Relaxed structures: AgSbTe2

One point defect at a time was put into AgSbTe2: Te vacancy; Li interstitial. The perfect cell has 28 atoms. Its lattice was held, and the atoms relaxed.

A neutral Te vacancy in AgSbTe2 (R-3m), 28-atom cell, relaxed in r2SCAN (VASP):
{"group": "R3", "cell": {"a": 11.47, "c": 20.873}, "sites": [["Ag", "3a", 0, 0, 0.7812], ["Ag", "9b", 0.0445, 0.2367, 0.4499], ["Ag", "9b", 0.1388, 0.7047, 0.7881], ["Sb", "3a", 0, 0, 0.2846], ["Sb", "9b", 0.0443, 0.2109, 0.9555], ["Sb", "9b", 0.1456, 0.7164, 0.286], ["Te", "3a", 0, 0, 0.5316], ["Te", "9b", 0.0369, 0.231, 0.1967], ["Te", "9b", 0.056, 0.2428, 0.7045], ["Te", "9b", 0.1375, 0.7104, 0.0403], ["Te", "9b", 0.1506, 0.7204, 0.5332]]}

A neutral Te vacancy in AgSbTe2 (R-3m), 28-atom cell, relaxed in PBE (VASP):
{"group": "R3", "cell": {"a": 11.532, "c": 20.874}, "sites": [["Ag", "3a", 0, 0, 0.0669], ["Ag", "9b", 0.0448, 0.2369, 0.7354], ["Ag", "9b", 0.1387, 0.7045, 0.0742], ["Sb", "3a", 0, 0, 0.5712], ["Sb", "9b", 0.0446, 0.2122, 0.2407], ["Sb", "9b", 0.1454, 0.7161, 0.5715], ["Te", "3a", 0, 0, 0.817], ["Te", "9b", 0.0349, 0.2306, 0.4828], ["Te", "9b", 0.0563, 0.2434, 0.9905], ["Te", "9b", 0.1376, 0.712, 0.3269], ["Te", "9b", 0.1503, 0.7211, 0.8178]]}

A neutral Li interstitial in AgSbTe2 (R-3m), 28-atom cell, relaxed in r2SCAN (VASP):
{"group": "R3", "cell": {"a": 11.47, "c": 20.873}, "sites": [["Ag", "3a", 0, 0, 0.3527], ["Ag", "9b", 0.0476, 0.2389, 0.0265], ["Ag", "9b", 0.1467, 0.7195, 0.3541], ["Li", "3a", 0, 0, 0.4847], ["Sb", "3a", 0, 0, 0.8587], ["Sb", "9b", 0.0523, 0.2598, 0.5262], ["Sb", "9b", 0.139, 0.7099, 0.8563], ["Te", "3a", 0, 0, 0.1049], ["Te", "3a", 0, 0, 0.6183], ["Te", "9b", 0.0422, 0.2353, 0.2771], ["Te", "9b", 0.0512, 0.2396, 0.7717], ["Te", "9b", 0.1343, 0.7112, 0.098], ["Te", "9b", 0.1485, 0.7186, 0.6116]]}

A neutral Li interstitial in AgSbTe2 (R-3m), 28-atom cell, relaxed in PBE (VASP):
{"group": "R3", "cell": {"a": 11.532, "c": 20.874}, "sites": [["Ag", "3a", 0, 0, 0.2096], ["Ag", "9b", 0.0471, 0.2385, 0.8838], ["Ag", "9b", 0.1467, 0.7193, 0.2113], ["Li", "3a", 0, 0, 0.3407], ["Sb", "3a", 0, 0, 0.7157], ["Sb", "9b", 0.0527, 0.2589, 0.383], ["Sb", "9b", 0.1396, 0.7107, 0.714], ["Te", "3a", 0, 0, 0.4745], ["Te", "3a", 0, 0, 0.9616], ["Te", "9b", 0.0424, 0.2357, 0.1349], ["Te", "9b", 0.0517, 0.239, 0.628], ["Te", "9b", 0.1349, 0.7114, 0.9554], ["Te", "9b", 0.1474, 0.7175, 0.4694]]}
